Relaxed structures: Zn5S2Se2Te

Films of Zn5S2Se2Te with (100) faces were cut to different thicknesses. Each has the bulk's composition, and bare surfaces. Indices refer to the conventional cell of the ordered crystal (Imm2). On the tetragonal axes of the simpler crystal in which S and Se aren't told apart, (100) is of the type {100}. The in-plane lattice was held at the bulk's, and all atoms relaxed.

Zn5S2Se2Te (Imm2), relaxed in PBEsol (VASP):
{"group": "Imm2", "cell": {"a": 3.978, "b": 3.978, "c": 27.929}, "sites": [["S", "2a", 0, 0, 0.1439], ["S", "2a", 0, 0, 0.9527], ["Se", "2a", 0, 0, 0.357], ["Se", "2a", 0, 0, 0.5483], ["Te", "2a", 0, 0, 0.748], ["Zn", "2b", 0, 0.5, 0.1893], ["Zn", "2b", 0, 0.5, 0.4076], ["Zn", "2b", 0, 0.5, 0.5987], ["Zn", "2b", 0, 0.5, 0.8064], ["Zn", "2b", 0, 0.5, 0.9979]]}

The (100) surface of Zn5S2Se2Te (Imm2), 4.0 Å film, relaxed in PBEsol (VASP):
20
Lattice="27.9372 0 0 0 3.9789 0 0 0 14.9901" pbc="T T F"
Te 7.444 0 5.756
Se 1.55 0 6.029
Se 23.762 0 6.066
Zn 2.593 1.989 6.839
S 12.708 0 6.863
Zn 24.832 1.989 6.863
S 18.463 0 6.978
Zn 8.373 1.989 7.039
Zn 5.395 0 7.295
Zn 27.581 0 7.433
Zn 13.613 1.989 7.557
Zn 19.363 1.989 7.696
Zn 22.342 0 7.951
S 4.495 1.989 8.012
Zn 10.863 0 8.127
S 26.676 1.989 8.127
Zn 16.561 0 8.151
Se 9.793 1.989 8.924
Se 15.519 1.989 8.961
Te 21.413 1.989 9.234

The (100) surface of Zn5S2Se2Te (Imm2), 6.0 Å film, relaxed in PBEsol (VASP):
30
Lattice="27.9372 0 0 0 3.9789 0 0 0 16.9802" pbc="T T F"
Te 6.836 0 6.152
Se 1.446 0 6.338
Se 24.032 0 6.352
S 12.597 0 6.467
S 18.052 0 6.464
Zn 8.194 1.989 6.901
Zn 13.622 1.989 6.916
Zn 19.099 1.989 6.881
Zn 2.592 1.989 6.954
Zn 25.183 1.989 6.961
Zn 0.261 0 8.49
Zn 5.606 0 8.49
Zn 11.449 0 8.49
Zn 16.908 0 8.49
Zn 22.829 0 8.49
S 4.285 1.989 8.49
Se 9.987 1.989 8.49
Se 15.454 1.989 8.49
Te 21.135 1.989 8.49
S 26.885 1.989 8.49
Zn 2.592 1.989 10.026
Zn 25.183 1.989 10.02
Zn 8.194 1.989 10.079
Zn 13.622 1.989 10.065
Zn 19.099 1.989 10.099
S 12.597 0 10.514
S 18.052 0 10.516
Se 1.446 0 10.642
Se 24.032 0 10.628
Te 6.836 0 10.829

The (100) surface of Zn5S2Se2Te (Imm2), 8.0 Å film, relaxed in PBEsol (VASP):
40
Lattice="27.9372 0 0 0 3.9789 0 0 0 18.9703" pbc="T T F"
S 17.932 0 5.993
Se 24.32 0 6.064
Zn 18.964 1.989 6.44
Te 6.747 0 6.549
S 12.342 0 6.487
Se 1.654 0 6.629
Zn 13.38 1.989 6.912
Zn 25.305 1.989 6.937
Zn 8.064 1.989 7.4
Zn 2.672 1.989 7.465
Zn 22.724 0 7.874
Te 21.06 1.989 7.944
Zn 16.79 0 7.99
Se 15.376 1.989 8.239
Zn 11.33 0 8.549
Zn 0.191 0 8.554
S 26.835 1.989 8.617
Zn 5.539 0 8.857
Se 9.923 1.989 8.883
S 4.253 1.989 9.091
S 18.222 0 9.879
Se 23.892 0 10.087
Zn 19.508 1.989 10.114
S 12.866 0 10.354
Zn 14.16 1.989 10.416
Zn 25.298 1.989 10.421
Se 1.407 0 10.731
Te 7.092 0 11.026
Zn 2.822 1.989 10.98
Zn 8.756 1.989 11.097
Zn 16.641 0 11.506
Zn 22.032 0 11.571
Zn 11.336 0 12.033
Zn 27.349 0 12.058
Se 15.623 1.989 12.341
Te 20.716 1.989 12.421
Zn 4.996 0 12.53
S 26.311 1.989 12.483
Se 10.351 1.989 12.906
S 3.964 1.989 12.977
